Relaxed structures: LaNiSi2

Films of LaNiSi2 with (001) faces were cut to different thicknesses. Each has the bulk's composition, and bare surfaces. Indices refer to the conventional cell of the ordered crystal (Cmcm). The in-plane lattice was held at the bulk's, and all atoms relaxed.

The (001) surface of LaNiSi2 (Cmcm), 4.1 Å film, relaxed in PBE (VASP):
8
Lattice="8.5862 0 0 -1.041 4.0978 0 0 0 15.0577" pbc="T T F"
La 5.783 3.65 6.403
Si 3.976 1.01 6.495
Si 0.162 2.222 6.614
Ni 2.369 2.783 6.634
Ni 5.176 1.315 8.423
Si 7.383 1.876 8.443
Si 3.569 3.088 8.563
La 1.762 0.448 8.655

The (001) surface of LaNiSi2 (Cmcm), 6.2 Å film, relaxed in PBE (VASP):
12
Lattice="8.5862 0 0 -1.041 4.0978 0 0 0 17.1154" pbc="T T F"
La 5.833 3.663 6.419
Si 4.004 1.017 6.538
Si 0.068 2.198 6.515
Ni 2.404 2.792 6.633
La 1.695 0.431 8.558
Ni 5.195 1.32 8.558
Si 7.446 1.891 8.558
Si 3.621 3.101 8.558
Ni 2.404 2.792 10.482
Si 4.004 1.017 10.578
Si 0.068 2.198 10.601
La 5.833 3.663 10.697

The (001) surface of LaNiSi2 (Cmcm), 8.2 Å film, relaxed in PBE (VASP):
16
Lattice="8.5862 0 0 -1.041 4.0978 0 0 0 19.1731" pbc="T T F"
La 5.77 3.647 6.425
Si 4.022 1.022 6.502
Si 0.063 2.197 6.525
Ni 2.371 2.783 6.588
La 1.721 0.437 8.528
Si 7.421 1.885 8.528
Si 3.529 3.078 8.533
Ni 5.154 1.309 8.584
Si 4.016 1.02 10.64
Si 0.124 2.213 10.645
Ni 2.391 2.789 10.589
La 5.824 3.661 10.645
Ni 5.174 1.314 12.585
Si 7.482 1.901 12.648
La 1.775 0.451 12.748
Si 3.524 3.076 12.671
